Relaxed structures: Pd3In

The amount of Y in Pd3In was varied, by putting it in place of one In atom in cells of 32 and 20 atoms. In each cell the atoms and the lattice relaxed.

Y substituting for In in Pd3In (I4/mmm), 12.5% Y, relaxed in r2SCAN:
{"group": "I4/mmm", "cell": {"a": 8.245, "c": 15.208}, "sites": [["In", "2b", 0, 0, 0.5], ["In", "4c", 0, 0.5, 0], ["In", "8f", 0.25, 0.25, 0.25], ["Pd", "4d", 0, 0.5, 0.25], ["Pd", "4e", 0, 0, 0.2493], ["Pd", "8h", 0.2494, 0.2494, 0], ["Pd", "16n", 0, 0.2491, 0.3751], ["Pd", "16n", 0, 0.2537, 0.127], ["Y", "2a", 0, 0, 0]]}

Y substituting for In in Pd3In (I4/mmm), 12.5% Y, relaxed in PBEsol:
{"group": "I4/mmm", "cell": {"a": 8.173, "c": 15.134}, "sites": [["In", "2b", 0, 0, 0.5], ["In", "4c", 0, 0.5, 0], ["In", "8f", 0.25, 0.25, 0.25], ["Pd", "4d", 0, 0.5, 0.25], ["Pd", "4e", 0, 0, 0.2495], ["Pd", "8h", 0.2492, 0.2492, 0], ["Pd", "16n", 0, 0.2492, 0.3751], ["Pd", "16n", 0, 0.2533, 0.1269], ["Y", "2a", 0, 0, 0]]}

Y substituting for In in Pd3In (I4/mmm), 12.5% Y, relaxed in HSE06:
{"group": "I4/mmm", "cell": {"a": 8.276, "c": 15.136}, "sites": [["In", "2b", 0, 0, 0.5], ["In", "4c", 0, 0.5, 0], ["In", "8f", 0.25, 0.25, 0.25], ["Pd", "4d", 0, 0.5, 0.25], ["Pd", "4e", 0, 0, 0.2497], ["Pd", "8h", 0.2488, 0.2488, 0], ["Pd", "16n", 0, 0.2494, 0.3752], ["Pd", "16n", 0, 0.2535, 0.1271], ["Y", "2a", 0, 0, 0]]}

Y substituting for In in Pd3In (I4/mmm), 12.5% Y, relaxed in HSE12s:
{"group": "I4/mmm", "cell": {"a": 8.269, "c": 15.118}, "sites": [["In", "2b", 0, 0, 0.5], ["In", "4c", 0, 0.5, 0], ["In", "8f", 0.25, 0.25, 0.25], ["Pd", "4d", 0, 0.5, 0.25], ["Pd", "4e", 0, 0, 0.2497], ["Pd", "8h", 0.249, 0.249, 0], ["Pd", "16n", 0, 0.2494, 0.3752], ["Pd", "16n", 0, 0.2535, 0.1271], ["Y", "2a", 0, 0, 0]]}

Y substituting for In in Pd3In (I4/mmm), 20% Y, relaxed in r2SCAN:
{"group": "I4/m", "cell": {"a": 9.289, "c": 7.545}, "sites": [["In", "8h", 0.1052, 0.6951, 0], ["Pd", "2a", 0, 0, 0], ["Pd", "4d", 0, 0.5, 0.25], ["Pd", "8h", 0.0931, 0.7068, 0.5], ["Pd", "16i", 0.1011, 0.2031, 0.2375], ["Y", "2b", 0, 0, 0.5]]}

Y substituting for In in Pd3In (I4/mmm), 20% Y, relaxed in PBEsol:
{"group": "I4/m", "cell": {"a": 9.188, "c": 7.533}, "sites": [["In", "8h", 0.1044, 0.6957, 0], ["Pd", "2a", 0, 0, 0], ["Pd", "4d", 0, 0.5, 0.25], ["Pd", "8h", 0.094, 0.7059, 0.5], ["Pd", "16i", 0.101, 0.2026, 0.2391], ["Y", "2b", 0, 0, 0.5]]}

Y substituting for In in Pd3In (I4/mmm), 20% Y, relaxed in HSE06:
{"group": "I4/m", "cell": {"a": 9.374, "c": 7.432}, "sites": [["In", "8h", 0.1054, 0.6941, 0], ["Pd", "2a", 0, 0, 0], ["Pd", "4d", 0, 0.5, 0.25], ["Pd", "8h", 0.0922, 0.7089, 0.5], ["Pd", "16i", 0.1014, 0.2034, 0.2354], ["Y", "2b", 0, 0, 0.5]]}

Y substituting for In in Pd3In (I4/mmm), 20% Y, relaxed in HSE12s:
{"group": "I4/m", "cell": {"a": 9.362, "c": 7.432}, "sites": [["In", "8h", 0.1052, 0.6941, 0], ["Pd", "2a", 0, 0, 0], ["Pd", "4d", 0, 0.5, 0.25], ["Pd", "8h", 0.0921, 0.7089, 0.5], ["Pd", "16i", 0.1016, 0.2035, 0.2355], ["Y", "2b", 0, 0, 0.5]]}
